Relaxed structures: SrCa8Sb6

In SrCa8Sb6, one Sb atom in 12 was replaced by Se or Sn. All runs used one cell of 30 atoms, in which the atoms and the lattice relaxed.

SrCa8Sb6 (R-3), relaxed in PBEsol:
{"group": "R-3", "cell": {"a": 8.975, "c": 21.221}, "sites": [["Ca", "6c", 0, 0, 0.3331], ["Ca", "18f", 0.0006, 0.3347, 0.7764], ["Sb", "18f", 0.0005, 0.3377, 0.9268], ["Sr", "3a", 0, 0, 0]]}

Se substituting for Sb in SrCa8Sb6 (R-3), 1 in 12, relaxed in PBEsol:
30
Lattice="4.4497 7.7707 -0.0065 4.4567 -7.7747 -0.0115 -4.4228 2.5879 -14.0262" pbc="T T T"
Sb 2.97 5.217 -12.584
Sb 2.975 -0.047 -12.492
Sb -1.422 2.594 -12.465
Ca 1.503 -2.604 -11.706
Ca 1.537 2.58 -11.731
Ca 1.509 7.782 -11.714
Ca 2.979 5.179 -9.466
Ca 2.997 -0.039 -9.304
Ca -1.441 2.617 -9.29
Sb 1.581 2.6 -8.499
Sb 1.573 7.753 -8.5
Sb 1.41 -2.599 -8.449
Ca 0.044 0.073 -7.053
Ca 4.512 2.495 -7.084
Sr 0.048 5.18 -6.977
Sb 2.97 -5.213 -5.512
Sb 2.961 0.021 -5.532
Se 2.933 5.195 -5.233
Ca 1.394 -2.602 -4.797
Ca 5.978 -0.039 -4.726
Ca 1.538 2.635 -4.732
Ca 2.95 -0.007 -2.372
Ca 2.969 -5.187 -2.328
Ca 2.954 5.191 -2.261
Sb 1.493 -2.617 -1.605
Sb 5.894 -0.007 -1.565
Sb 1.51 2.617 -1.571
Ca 4.438 -2.579 -0.025
Sr 0.017 -0.003 -0.016
Ca 4.434 2.58 -0.02

Se substituting for Sb in SrCa8Sb6 (R-3), 1 in 12, relaxed in r2SCAN (doubtful: it relaxed to a cell whose proportions differ from the given one's by over 8%):
30
Lattice="4.3814 7.659 -0.0114 4.3872 -7.6624 -0.0179 -4.339 2.5494 -15.37" pbc="T T T"
Sb 2.935 5.139 -13.664
Sb 2.946 -0.049 -13.63
Sb -1.383 2.558 -13.604
Ca 1.488 -2.573 -12.704
Ca 1.54 2.541 -12.717
Ca 1.507 7.675 -12.705
Ca 2.969 -0.051 -10.387
Ca -1.398 2.586 -10.37
Ca 2.95 5.108 -10.442
Sb 1.431 -2.565 -9.366
Sb 1.571 2.546 -9.418
Sb 1.56 7.659 -9.419
Ca 0.094 0.139 -7.771
Ca 4.487 2.397 -7.804
Sr 0.032 5.105 -7.673
Sb 2.909 0.021 -5.952
Sb 2.922 -5.139 -5.947
Se 2.864 5.12 -5.663
Ca 1.37 -2.565 -5.099
Ca 5.871 -0.038 -5.026
Ca 1.506 2.599 -5.019
Ca 2.917 -5.116 -2.703
Ca 2.892 -0.007 -2.717
Ca 2.902 5.121 -2.625
Sb 1.465 -2.582 -1.832
Sb 5.803 -0.004 -1.804
Sb 1.48 2.581 -1.795
Ca 4.367 -2.552 -0.023
Sr 0.006 0.001 -0.011
Ca 4.373 2.547 -0.018

Sn substituting for Sb in SrCa8Sb6 (R-3), 1 in 12, relaxed in PBEsol:
30
Lattice="4.5593 7.8946 0.0019 4.5614 -7.8958 0.0017 -4.5669 2.632 -13.542" pbc="T T T"
Ca -0.015 5.273 -13.538
Sb 3.019 -0.035 -12.064
Sb -1.491 2.637 -12.069
Sb 3.012 5.293 -12.089
Ca 1.508 -2.636 -11.391
Ca 1.515 2.627 -11.394
Ca 1.516 7.902 -11.394
Ca 3.032 -0.005 -8.882
Ca -1.521 2.631 -8.885
Ca 3.028 5.268 -8.927
Sb 1.466 -2.637 -8.229
Sb 1.538 2.611 -8.234
Sb 1.532 7.92 -8.234
Sr 4.545 -2.633 -6.754
Ca 0.001 0.009 -6.737
Ca 4.562 2.623 -6.742
Sn 3.081 5.267 -5.363
Sb 3.025 -5.299 -5.313
Sb 3.019 0.031 -5.316
Ca 1.519 -2.637 -4.629
Ca 6.08 -0.015 -4.631
Ca 1.527 2.65 -4.633
Ca 3.039 -5.271 -2.153
Ca 3.036 0.005 -2.159
Ca 3.047 5.264 -2.209
Sb 1.542 -2.662 -1.443
Sb 6.041 -0.007 -1.443
Sb 1.538 2.666 -1.445
Ca 4.574 -2.632 -0.004
Sr 4.555 7.884 -0.001

Sn substituting for Sb in SrCa8Sb6 (R-3), 1 in 12, relaxed in r2SCAN (doubtful: it relaxed to a cell whose proportions differ from the given one's by over 8%):
30
Lattice="4.4888 7.7704 0.0022 4.4912 -7.7718 0.0004 -4.4946 2.5894 -14.8801" pbc="T T T"
Ca -0.013 5.193 -14.876
Sb -1.468 2.595 -13.166
Sb 2.967 5.207 -13.173
Sb 2.977 -0.034 -13.145
Ca 1.477 -2.598 -12.339
Ca 1.502 2.587 -12.339
Ca 1.494 7.778 -12.337
Ca 2.988 -0.012 -9.905
Ca -1.491 2.593 -9.915
Ca 2.978 5.187 -9.911
Sb 1.45 -2.6 -9.105
Sb 1.514 2.569 -9.104
Sb 1.508 7.797 -9.101
Sr 4.464 -2.594 -7.42
Ca 0.009 0.019 -7.396
Ca 4.5 2.572 -7.404
Sn 3.038 5.184 -5.856
Sb 2.982 -5.219 -5.769
Sb 2.971 0.03 -5.774
Ca 1.511 -2.599 -4.964
Ca 5.976 -0.016 -4.965
Ca 1.498 2.61 -4.964
Ca 2.982 0.007 -2.551
Ca 3.003 5.187 -2.606
Ca 2.993 -5.197 -2.546
Sb 1.509 -2.619 -1.697
Sb 5.952 -0.017 -1.693
Sb 1.515 2.632 -1.693
Ca 4.504 -2.592 -0.008
Sr 4.483 7.76 0.001
